Computed properties of K2PbSnGeS4 (Cm)

K2PbSnGeS4 was modelled from K2PbSn2Se4 (C2/m) by replacing 50% of the Sn by Ge in an ordered pattern, then replacing Se by S.

Method
The geometry is from r2SCAN (VASP, 500 eV cutoff) under symmetry constraints. Single-point runs followed with the hybrid HSE06 (VASP). Values from PBEsol (GPAW) follow a separate relaxation.

Computing times, on virtual CPUs of a shared AMD EPYC server
Method | k-points | One run
r2SCAN (VASP) | 6×3×6 | not given
PBEsol (GPAW) | 6×3×6 | 4.8 min on 4 CPUs
MS2 (GPAW) | 6×3×6 | 29 min on 8 CPUs
HSE06 (VASP) | 3×2×3 | not given
One run is the wall time to compute the 9-atom cell from scratch, at fixed geometry with those k-points, plus any analysis of its bands, orbitals and charges, which differs between methods.

Spin-orbit coupling is left out of the properties listed below, though the crystal holds Pb. The formation energy's elemental references include the S8 molecule. Optical values are for the mean permittivity over polarisations, from direct transitions, broadened by 0.1 eV or more, and lack excitons, local fields and phonons. They have a k-mesh of their own (8×4×8), which can leave them a few per cent off. For HSE06 they come from the transitions of r2SCAN, all moved by the difference between the direct gaps, which can jump by a few tenths of an eV where that gap changes its k-point or its bands. The onset of absorption is not the band gap. In tests on known crystals, it was typically 23% too low in PBEsol and 8% too low in r2SCAN, but 9% too high with the hybrid HSE06.

Structure
The crystal is monoclinic (Cm). Its primitive cell in JSON:
{"lattice_angstrom": [[0.0, 3.9529, 0.0], [-3.9265, 0.0, 7.2772], [8.488, -1.9764, -0.0621]], "species": ["K", "K", "S", "S", "S", "S", "Ge", "Sn", "Pb"], "fractional": [[0.117, 0.538, 0.234], [0.8855, 0.4748, 0.771], [0.1936, 0.2575, 0.3872], [0.807, 0.7553, 0.6141], [0.4449, 0.1993, 0.8898], [0.5461, 0.7828, 0.0922], [0.3036, 0.9409, 0.6072], [0.7031, 0.0514, 0.4062], [0.9991, 0.0, 0.9983]]}

Properties
Method | Band gap (eV) | Formation energy (eV/atom) | Volume per atom (Å³) | Onset of strong absorption (10 per μm), in eV
r2SCAN | 1.17 | −0.803 | 27.02 | 1.66
HSE06 | 1.43 | n/a | n/a | 1.86
PBEsol | 0.85 | −0.713 | 26.14 | 1.50

In r2SCAN the gap is indirect.

Stability
At 0 K, the machine-learned potential PET-MAD-S 1.6 finds no imaginary vibration in a supercell of 18 atoms.